Relaxed structures: CaGeO3

In CaGeO3, one Ge atom in 8 was replaced by C, V or Pb. All runs used one cell of 40 atoms, in which the atoms and the lattice relaxed.

V substituting for Ge in CaGeO3 (Pnma), 1 in 8, spin-polarized, relaxed in HSE06:
{"group": "P-1", "cell": {"a": 7.472, "b": 7.476, "c": 9.1, "alpha": 114.05, "beta": 113.98, "gamma": 90.36}, "sites": [["Ca", "2i", 0.1399, 0.6043, 0.752], ["Ca", "2i", 0.1447, 0.1105, 0.7502], ["Ca", "2i", 0.3521, 0.3878, 0.2482], ["Ca", "2i", 0.3628, 0.8949, 0.2506], ["Ge", "1c", 0, 0.5, 0], ["Ge", "1d", 0.5, 0, 0], ["Ge", "1e", 0.5, 0.5, 0], ["Ge", "2i", 0.2497, 0.7497, 0.5001], ["Ge", "2i", 0.2516, 0.2517, 0.5021], ["O", "2i", 0.018, 0.232, 0.5346], ["O", "2i", 0.0195, 0.7284, 0.9682], ["O", "2i", 0.0997, 0.0898, 0.2478], ["O", "2i", 0.1657, 0.6541, 0.2519], ["O", "2i", 0.1966, 0.4807, 0.4633], ["O", "2i", 0.2336, 0.4453, 0.9649], ["O", "2i", 0.2724, 0.0527, 0.0331], ["O", "2i", 0.3012, 0.0181, 0.5335], ["O", "2i", 0.3323, 0.8474, 0.7483], ["O", "2i", 0.4033, 0.4159, 0.7495], ["O", "2i", 0.4804, 0.766, 0.0351], ["O", "2i", 0.4817, 0.2658, 0.4628], ["V", "1a", 0, 0, 0]]}

V substituting for Ge in CaGeO3 (Pnma), 1 in 8, spin-polarized, relaxed in PBEsol:
{"group": "P-1", "cell": {"a": 7.486, "b": 7.488, "c": 9.109, "alpha": 114.0, "beta": 113.89, "gamma": 90.57}, "sites": [["Ca", "2i", 0.1421, 0.6012, 0.7529], ["Ca", "2i", 0.1477, 0.1077, 0.7506], ["Ca", "2i", 0.347, 0.3889, 0.2475], ["Ca", "2i", 0.3602, 0.8998, 0.2505], ["Ge", "1c", 0, 0.5, 0], ["Ge", "1d", 0.5, 0, 0], ["Ge", "1e", 0.5, 0.5, 0], ["Ge", "2i", 0.2495, 0.7495, 0.5001], ["Ge", "2i", 0.252, 0.2521, 0.5029], ["O", "2i", 0.0198, 0.2302, 0.5386], ["O", "2i", 0.0224, 0.7284, 0.9664], ["O", "2i", 0.0986, 0.087, 0.2478], ["O", "2i", 0.1702, 0.6562, 0.2517], ["O", "2i", 0.1909, 0.4785, 0.4592], ["O", "2i", 0.2314, 0.4399, 0.9615], ["O", "2i", 0.2738, 0.0579, 0.0358], ["O", "2i", 0.3067, 0.0202, 0.5372], ["O", "2i", 0.3273, 0.8454, 0.7482], ["O", "2i", 0.4054, 0.4219, 0.7498], ["O", "2i", 0.4789, 0.7677, 0.039], ["O", "2i", 0.4801, 0.2676, 0.4593], ["V", "1a", 0, 0, 0]]}

V substituting for Ge in CaGeO3 (Pnma), 1 in 8, spin-polarized, relaxed in r2SCAN:
{"group": "P-1", "cell": {"a": 7.481, "b": 7.484, "c": 9.112, "alpha": 114.06, "beta": 113.98, "gamma": 90.35}, "sites": [["Ca", "2i", 0.1402, 0.6039, 0.7521], ["Ca", "2i", 0.145, 0.1102, 0.7504], ["Ca", "2i", 0.3515, 0.3881, 0.2483], ["Ca", "2i", 0.3624, 0.8956, 0.2505], ["Ge", "1c", 0, 0.5, 0], ["Ge", "1d", 0.5, 0, 0], ["Ge", "1e", 0.5, 0.5, 0], ["Ge", "2i", 0.2496, 0.7497, 0.5002], ["Ge", "2i", 0.2518, 0.2519, 0.5026], ["O", "2i", 0.0184, 0.2321, 0.5355], ["O", "2i", 0.0201, 0.7278, 0.968], ["O", "2i", 0.0997, 0.09, 0.2488], ["O", "2i", 0.1659, 0.6549, 0.2519], ["O", "2i", 0.196, 0.4805, 0.4628], ["O", "2i", 0.2334, 0.4445, 0.9646], ["O", "2i", 0.2733, 0.0539, 0.0337], ["O", "2i", 0.302, 0.0184, 0.5343], ["O", "2i", 0.3317, 0.8468, 0.7483], ["O", "2i", 0.404, 0.4164, 0.7496], ["O", "2i", 0.48, 0.7661, 0.0356], ["O", "2i", 0.4816, 0.2661, 0.4625], ["V", "1a", 0, 0, 0]]}

V substituting for Ge in CaGeO3 (Pnma), 1 in 8, spin-polarized, relaxed in r2SCAN+rVV10:
{"group": "P-1", "cell": {"a": 7.461, "b": 7.465, "c": 9.091, "alpha": 114.07, "beta": 113.99, "gamma": 90.32}, "sites": [["Ca", "2i", 0.1401, 0.6039, 0.752], ["Ca", "2i", 0.1447, 0.1102, 0.7503], ["Ca", "2i", 0.3516, 0.3881, 0.2483], ["Ca", "2i", 0.3623, 0.8954, 0.2505], ["Ge", "1c", 0, 0.5, 0], ["Ge", "1d", 0.5, 0, 0], ["Ge", "1e", 0.5, 0.5, 0], ["Ge", "2i", 0.2496, 0.7497, 0.5002], ["Ge", "2i", 0.2517, 0.2518, 0.5025], ["O", "2i", 0.0183, 0.2319, 0.5354], ["O", "2i", 0.0203, 0.7279, 0.9679], ["O", "2i", 0.0996, 0.09, 0.2491], ["O", "2i", 0.1656, 0.6551, 0.2518], ["O", "2i", 0.1958, 0.4806, 0.4629], ["O", "2i", 0.2334, 0.4443, 0.9646], ["O", "2i", 0.2729, 0.0541, 0.0337], ["O", "2i", 0.3022, 0.0184, 0.5345], ["O", "2i", 0.332, 0.8466, 0.7485], ["O", "2i", 0.4043, 0.4162, 0.7497], ["O", "2i", 0.4799, 0.7663, 0.0356], ["O", "2i", 0.4816, 0.2663, 0.4625], ["V", "1a", 0, 0, 0]]}

Pb substituting for Ge in CaGeO3 (Pnma), 1 in 8, relaxed in HSE06:
{"group": "P-1", "cell": {"a": 7.551, "b": 7.563, "c": 9.215, "alpha": 114.01, "beta": 113.77, "gamma": 90.58}, "sites": [["Ca", "2i", 0.1417, 0.5924, 0.7438], ["Ca", "2i", 0.1555, 0.1148, 0.7481], ["Ca", "2i", 0.3605, 0.4038, 0.2597], ["Ca", "2i", 0.3671, 0.8942, 0.2565], ["Ge", "1c", 0, 0.5, 0], ["Ge", "1d", 0.5, 0, 0], ["Ge", "1e", 0.5, 0.5, 0], ["Ge", "2i", 0.248, 0.7511, 0.5011], ["Ge", "2i", 0.2515, 0.2494, 0.5037], ["O", "2i", 0.0203, 0.2388, 0.5429], ["O", "2i", 0.0239, 0.7096, 0.9548], ["O", "2i", 0.1035, 0.0772, 0.2693], ["O", "2i", 0.168, 0.6575, 0.2532], ["O", "2i", 0.1995, 0.4804, 0.4652], ["O", "2i", 0.2367, 0.4382, 0.9691], ["O", "2i", 0.2944, 0.0721, 0.05], ["O", "2i", 0.3053, 0.0201, 0.5436], ["O", "2i", 0.3215, 0.8482, 0.748], ["O", "2i", 0.4011, 0.4119, 0.7489], ["O", "2i", 0.4709, 0.7632, 0.0331], ["O", "2i", 0.4842, 0.2665, 0.4654], ["Pb", "1a", 0, 0, 0]]}

Pb substituting for Ge in CaGeO3 (Pnma), 1 in 8, relaxed in PBEsol:
{"group": "P-1", "cell": {"a": 7.571, "b": 7.585, "c": 9.227, "alpha": 113.95, "beta": 113.68, "gamma": 90.81}, "sites": [["Ca", "2i", 0.1437, 0.5891, 0.7439], ["Ca", "2i", 0.1593, 0.1137, 0.7485], ["Ca", "2i", 0.3561, 0.4062, 0.2598], ["Ca", "2i", 0.3651, 0.8982, 0.2563], ["Ge", "1c", 0, 0.5, 0], ["Ge", "1d", 0.5, 0, 0], ["Ge", "1e", 0.5, 0.5, 0], ["Ge", "2i", 0.2479, 0.7511, 0.5012], ["Ge", "2i", 0.2517, 0.2494, 0.5036], ["O", "2i", 0.0218, 0.2374, 0.5463], ["O", "2i", 0.0243, 0.7071, 0.9506], ["O", "2i", 0.1025, 0.0708, 0.27], ["O", "2i", 0.1725, 0.6593, 0.2532], ["O", "2i", 0.1939, 0.4781, 0.4616], ["O", "2i", 0.235, 0.4341, 0.9665], ["O", "2i", 0.2981, 0.0769, 0.0556], ["O", "2i", 0.3103, 0.022, 0.547], ["O", "2i", 0.3162, 0.847, 0.7483], ["O", "2i", 0.403, 0.4162, 0.749], ["O", "2i", 0.4699, 0.7646, 0.0362], ["O", "2i", 0.4828, 0.2689, 0.4622], ["Pb", "1a", 0, 0, 0]]}

Pb substituting for Ge in CaGeO3 (Pnma), 1 in 8, relaxed in r2SCAN:
{"group": "P-1", "cell": {"a": 7.562, "b": 7.574, "c": 9.228, "alpha": 113.99, "beta": 113.79, "gamma": 90.57}, "sites": [["Ca", "2i", 0.1419, 0.592, 0.7436], ["Ca", "2i", 0.1559, 0.1147, 0.7483], ["Ca", "2i", 0.3596, 0.4042, 0.2598], ["Ca", "2i", 0.3667, 0.895, 0.2564], ["Ge", "1c", 0, 0.5, 0], ["Ge", "1d", 0.5, 0, 0], ["Ge", "1e", 0.5, 0.5, 0], ["Ge", "2i", 0.248, 0.7512, 0.5011], ["Ge", "2i", 0.2518, 0.2495, 0.504], ["O", "2i", 0.0205, 0.2386, 0.5434], ["O", "2i", 0.0238, 0.7084, 0.9537], ["O", "2i", 0.1034, 0.0767, 0.2701], ["O", "2i", 0.1681, 0.6584, 0.2532], ["O", "2i", 0.1987, 0.4801, 0.4647], ["O", "2i", 0.2366, 0.4375, 0.969], ["O", "2i", 0.2957, 0.0735, 0.0512], ["O", "2i", 0.3061, 0.0205, 0.5443], ["O", "2i", 0.3209, 0.8479, 0.7481], ["O", "2i", 0.4016, 0.4122, 0.749], ["O", "2i", 0.4702, 0.7633, 0.0334], ["O", "2i", 0.484, 0.2667, 0.4649], ["Pb", "1a", 0, 0, 0]]}

Pb substituting for Ge in CaGeO3 (Pnma), 1 in 8, relaxed in r2SCAN+rVV10:
{"group": "P-1", "cell": {"a": 7.541, "b": 7.553, "c": 9.205, "alpha": 113.98, "beta": 113.81, "gamma": 90.55}, "sites": [["Ca", "2i", 0.1419, 0.5921, 0.7436], ["Ca", "2i", 0.1558, 0.1147, 0.7485], ["Ca", "2i", 0.3595, 0.4041, 0.2598], ["Ca", "2i", 0.3664, 0.895, 0.2562], ["Ge", "1c", 0, 0.5, 0], ["Ge", "1d", 0.5, 0, 0], ["Ge", "1e", 0.5, 0.5, 0], ["Ge", "2i", 0.248, 0.7513, 0.5012], ["Ge", "2i", 0.2518, 0.2495, 0.5041], ["O", "2i", 0.0205, 0.2384, 0.5434], ["O", "2i", 0.0241, 0.7084, 0.9535], ["O", "2i", 0.1029, 0.0768, 0.27], ["O", "2i", 0.1678, 0.6587, 0.2531], ["O", "2i", 0.1986, 0.4801, 0.4647], ["O", "2i", 0.2365, 0.4373, 0.969], ["O", "2i", 0.2956, 0.0741, 0.0513], ["O", "2i", 0.3063, 0.0205, 0.5442], ["O", "2i", 0.3209, 0.8477, 0.7482], ["O", "2i", 0.4021, 0.412, 0.7492], ["O", "2i", 0.4698, 0.7634, 0.0333], ["O", "2i", 0.4839, 0.2667, 0.4647], ["Pb", "1a", 0, 0, 0]]}
